Tetragonal SrMnCoAs2 from first principles

The starting structure is that of SrFe2As2 (I4/mmm), with Fe replaced by equal parts of Mn and Co in one ordered arrangement.

PBEsol: plane-wave DFT (VASP), gave the structure
MACE-MPA-0: machine-learned potential, relaxed for itself

Computing times, on virtual CPUs of a shared server
Method | k-points | One run
PBEsol (VASP) | 9×9×9 | 3.6 min on 2 CPUs
MACE-MPA-0 | n/a | under 1 s on 1 CPU
One run is the wall time to compute the 5-atom cell from scratch, at fixed geometry with those k-points, plus any analysis of its bands, orbitals and charges, which differs between methods.

The density of states is a broadened average over interpolated bands, and can be 20% or more from the value at the Fermi level itself. The formation energy's elemental references include antiferromagnetic fcc Mn. Bulk SrMnCoAs2 was computed with parallel spins. At its relaxed geometry under PBEsol, one antiparallel start ends within 15 meV per magnetic atom, so the true order is left open.

The crystal is tetragonal (I-4m2). Its primitive cell in POSCAR format:
SrMnCoAs2
1.0
0 -3.8933 0
-3.8933 0 0
1.9467 -1.9467 -5.899
Mn Co As Sr
1 1 2 1
Direct
0.75 0.75 0.5
0.25 0.25 0.5
0.6427 0.3573 0.7145
0.3573 0.6427 0.2855
0 0 0

Formation energy (eV/atom): PBEsol gives −0.611, MACE-MPA-0 gives −0.609
Spin moment per atom (μB): PBEsol gives 0.22
Volume per atom (Å³): PBEsol gives 17.88, MACE-MPA-0 gives 18.91
Bulk modulus (GPa): MACE-MPA-0 gives 62
Density of states at E_F (states/eV per atom): PBEsol gives 0.77

It has no band gap in PBEsol, and the states at the Fermi level are mainly Mn d and Co d.

At 0 K, MACE-MPA-0 finds no imaginary vibration in a supercell of 40 atoms.